Trigonal TaNbCN from first principles

This crystal was modelled from TaMoCN (P-3m1; itself made from MoN by substitution) by replacing Mo by Nb.

r2SCAN: meta-GGA DFT (our DFT code), gave the structure
PBEsol: plane-wave DFT (our DFT code), relaxed for itself

Computing times, on virtual CPUs of a shared AMD EPYC server
Method | k-points | One run
r2SCAN (our DFT code) | 16×16×4 | 69 s on 1 CPU
PBEsol (our DFT code) | 16×16×4 | 48 s on 1 CPU
rSCAN (VASP) | 16×16×4 | not given
HSE06 (our DFT code) | 13×13×3 | 73 s on 6 CPUs
One run is the wall time to compute the 8-atom cell from scratch, at fixed geometry with those k-points, plus any analysis of its bands, orbitals and charges, which differs between methods.

The formation energy's elemental references include diamond-cubic C. The resistivity is only the part that phonons cause in a perfect, ordered crystal, by the Boltzmann equation with harmonic phonons and no thermal expansion. In tests, half of 74 compounds measured 1.1 to 2 times r2SCAN's value, or 1.2 to 2.1 times PBEsol's, in part from their defects. A quarter measured more, carbides often several times as much, and a few about a third less than was computed. Spin-orbit coupling is left out, and can matter with Ta: in tests with Ta, W, Re, Ir and Pt, leaving it out put the resistivity 4 to 36% low. The mean over directions is the inverse of the mean conductivity, and is near a polycrystal's value.

Property | Method and value
Formation energy (eV/atom) | r2SCAN gives −0.696, PBEsol gives −0.691
Volume per atom (Å³) | r2SCAN gives 11.31, PBEsol gives 11.09
Resistivity from phonons at 300 K (mean over directions), in μΩ cm | PBEsol gives 42.4
Bulk modulus (GPa) | PBEsol gives 316

It has no band gap in r2SCAN, and the states at the Fermi level are mainly Nb d and Ta d. It has none in HSE06 either. GAM in the program VASP disagrees on the formation energy, giving 0.032 eV/atom.

At 0 K, PBEsol finds no imaginary vibration in a supercell of 400 atoms, though the machine-learned potential PET-MAD-S 1.6 finds it unstable, with imaginary vibration in a supercell of 32 atoms (down to 90i cm⁻¹).

The crystal is trigonal (P-3m1). Its primitive cell in POSCAR format:
TaNbCN
1.0
3.0202 0 0
-1.5101 2.6156 0
0 0 11.4494
C N Nb Ta
2 2 2 2
Direct
0.6667 0.3333 0.1236
0.3333 0.6667 0.8764
0.3333 0.6667 0.3807
0.6667 0.3333 0.6193
0 0 0.2472
0 0 0.7528
0 0 0
0 0 0.5